CrFe4Co10Ga5 (R-3m)

The starting structure is that of CrMn4Co10Ga5 (R-3m), with Mn replaced by Fe.

Method
VASP relaxed the atoms and the lattice in PBE, with PBE PAW potentials (Cr_pv, Fe_pv, Co, Ga_d), a 520 eV cutoff, Gaussian smearing of 0.1 eV and 7×7×7 k-points along the computed cell's own vectors. The spins are collinear and spin–orbit coupling is left out, so no moment has an orbital part. An atom's moment is the part within a sphere round it, so the atoms' moments needn't add up to the cell's. In a test, such moments on V to Ni lay typically 0.2 to 0.4 μB from measured ordered moments.

Computing times, on virtual CPUs of a shared Intel Xeon server
Method | k-points | Work | Runs | Total CPU time
PBE (VASP) | 7×7×7 | 1 cell of 20 atoms, relaxed | 2 | 2.7 h
A total includes any relaxation, mostly from another method's geometry, and further runs for band edges, spin states, other properties or references, whose cells and meshes can differ.

The PBE formation energy is against the pure elements, each relaxed by the same method, and has no fitted corrections. In a test on known compounds, such values lay typically 0.05 eV per atom from measured enthalpies, and over 0.18 in one case of ten. It doesn't show whether the crystal is stable against other compounds.

Structure
The crystal is trigonal (R-3m). Its 20-atom cell in JSON:
{"lattice_angstrom": [[-4.0444, 0.0, 0.0], [2.0222, -3.5026, 0.0], [2.0222, 1.1675, 16.5048]], "species": ["Cr", "Fe", "Fe", "Fe", "Fe", "Co", "Co", "Co", "Co", "Co", "Co", "Co", "Co", "Co", "Co", "Ga", "Ga", "Ga", "Ga", "Ga"], "fractional": [[0.0, 0.0, 0.0], [0.7999, 0.4, 0.1999], [0.5998, 0.7999, 0.3997], [0.4002, 0.2001, 0.6003], [0.2001, 0.6, 0.8001], [0.8994, 0.9497, 0.8491], [0.3001, 0.15, 0.4501], [0.0998, 0.5499, 0.6498], [0.7005, 0.3502, 0.0507], [0.5, 0.75, 0.25], [0.2995, 0.6498, 0.9493], [0.6999, 0.85, 0.5499], [0.5, 0.25, 0.75], [0.1006, 0.0503, 0.1509], [0.9002, 0.4501, 0.3502], [0.6009, 0.3004, 0.9013], [0.0, 0.5, 0.5], [0.7997, 0.8999, 0.6996], [0.3991, 0.6996, 0.0987], [0.2003, 0.1001, 0.3004]]}

Spin moments in μB, in the same order of atoms:
PBE: 1.68 2.78 2.80 2.80 2.78 1.12 1.16 1.14 0.89 1.19 0.89 1.16 1.19 1.12 1.14 −0.07 −0.07 −0.07 −0.07 −0.07

Results
Property | Method and value
Net spin moment of the 20-atom cell | PBE gives 23.21 μB
Formation energy | PBE gives −0.206 eV/atom
Volume | PBE gives 11.69 Å³ per atom

In PBE the state given has parallel spins, and no gap or one of under 0.1 eV. Its spins started with sizes of 3 μB on Cr, 3 μB on Fe and 2.5 μB on Co. The crystal was relaxed from a start with parallel spins. No other order was tried, so the true one is left open. The relaxation kept the symmetry of the atoms and their starting spins. Any distortions of under 0.02 Å were then averaged out.